Relaxed structures: ZrTiMoPd

One point defect at a time was put into ZrTiMoPd: Ti vacancy; Mo vacancy. The perfect cell has 32 atoms. Its lattice was held, and the atoms relaxed.

ZrTiMoPd (F-43m), relaxed in PBEsol:
{"group": "F-43m", "cell": {"a": 6.409}, "sites": [["Mo", "4d", 0.25, 0.25, 0.75], ["Pd", "4c", 0.25, 0.25, 0.25], ["Ti", "4b", 0, 0, 0.5], ["Zr", "4a", 0, 0, 0]]}

A neutral Ti vacancy in ZrTiMoPd (F-43m), 32-atom cell, relaxed in r2SCAN:
{"group": "F-43m", "cell": {"a": 12.926}, "sites": [["Mo", "16e", 0.1235, 0.1235, 0.6235], ["Mo", "16e", 0.1261, 0.1261, 0.1261], ["Pd", "16e", 0.1244, 0.1244, 0.8756], ["Pd", "16e", 0.1258, 0.1258, 0.3742], ["Ti", "4c", 0.25, 0.25, 0.25], ["Ti", "24f", 0, 0, 0.2528], ["Zr", "4a", 0, 0, 0], ["Zr", "4b", 0, 0, 0.5], ["Zr", "24g", 0.004, 0.25, 0.75]]}

A neutral Ti vacancy in ZrTiMoPd (F-43m), 32-atom cell, relaxed in PBEsol:
{"group": "F-43m", "cell": {"a": 12.818}, "sites": [["Mo", "16e", 0.1238, 0.1238, 0.6238], ["Mo", "16e", 0.126, 0.126, 0.126], ["Pd", "16e", 0.1248, 0.1248, 0.8752], ["Pd", "16e", 0.1257, 0.1257, 0.3743], ["Ti", "4c", 0.25, 0.25, 0.25], ["Ti", "24f", 0, 0, 0.2526], ["Zr", "4a", 0, 0, 0], ["Zr", "4b", 0, 0, 0.5], ["Zr", "24g", 0.0036, 0.25, 0.75]]}

A neutral Mo vacancy in ZrTiMoPd (F-43m), 32-atom cell, relaxed in r2SCAN:
{"group": "F-43m", "cell": {"a": 12.926}, "sites": [["Mo", "4c", 0.25, 0.25, 0.25], ["Mo", "24f", 0, 0, 0.2506], ["Pd", "4a", 0, 0, 0], ["Pd", "4b", 0, 0, 0.5], ["Pd", "24g", 0.0006, 0.25, 0.25], ["Ti", "16e", 0.1217, 0.1217, 0.8783], ["Ti", "16e", 0.1231, 0.1231, 0.3769], ["Zr", "16e", 0.1263, 0.1263, 0.1263], ["Zr", "16e", 0.1302, 0.1302, 0.6302]]}

A neutral Mo vacancy in ZrTiMoPd (F-43m), 32-atom cell, relaxed in PBEsol:
{"group": "F-43m", "cell": {"a": 12.818}, "sites": [["Mo", "4c", 0.25, 0.25, 0.25], ["Mo", "24f", 0, 0, 0.2507], ["Pd", "4a", 0, 0, 0], ["Pd", "4b", 0, 0, 0.5], ["Pd", "24g", 0.0011, 0.25, 0.25], ["Ti", "16e", 0.1221, 0.1221, 0.8779], ["Ti", "16e", 0.123, 0.123, 0.377], ["Zr", "16e", 0.126, 0.126, 0.126], ["Zr", "16e", 0.1302, 0.1302, 0.6302]]}
